Computed properties of SrSc2PbO6 (P4/mmm)

SrSc2PbO6 was built from SrSc2TiO6 (P4/mmm; itself made from LaAlO3 by substitution) by replacing Ti by Pb.

The geometry is from PBEsol (VASP, 520 eV cutoff) under symmetry constraints. Values from the machine-learned potential MACE-MPA-0 follow a separate relaxation.

Computing times, on virtual CPUs of a shared server
Method | k-points | One run
PBEsol (VASP) | 8×8×4 | 4 min on 1 CPU
HSE06 (VASP) | 5×5×2 | 15 min on 16 CPUs
MACE-MPA-0 | n/a | under 1 s on 1 CPU
One run is the wall time to compute the 10-atom cell from scratch, at fixed geometry with those k-points, plus any analysis of its bands, orbitals and charges, which differs between methods.

A machine-learned potential finds that this structure, once disturbed, distorts and gains at least 187 meV per atom. The density of states is a broadened average over interpolated bands, and can be 20% or more from the value at the Fermi level itself.

The crystal is tetragonal (P4/mmm). Its primitive cell in POSCAR format:
SrSc2PbO6
1.0
4.0856 0 0
0 4.0856 0
0 0 8.1931
O Sc Pb Sr
6 2 1 1
Direct
0.5 0 0.7603
0 0.5 0.7603
0 0 0
0.5 0 0.2397
0 0.5 0.2397
0 0 0.5
0 0 0.7493
0 0 0.2507
0.5 0.5 0.5
0.5 0.5 0

Method | Formation energy (eV/atom) | Volume per atom (Å³) | Bulk modulus (GPa) | Density of states at E_F (states/eV per atom)
PBEsol | −2.437 | 13.68 | n/a | 0.97
MACE-MPA-0 | −2.532 | 14.13 | 125 | n/a

It has no band gap in PBEsol, and the states at the Fermi level are mainly O p.

At 0 K, MACE-MPA-0 finds it unstable, with imaginary vibration at the zone centre (down to 114i cm⁻¹).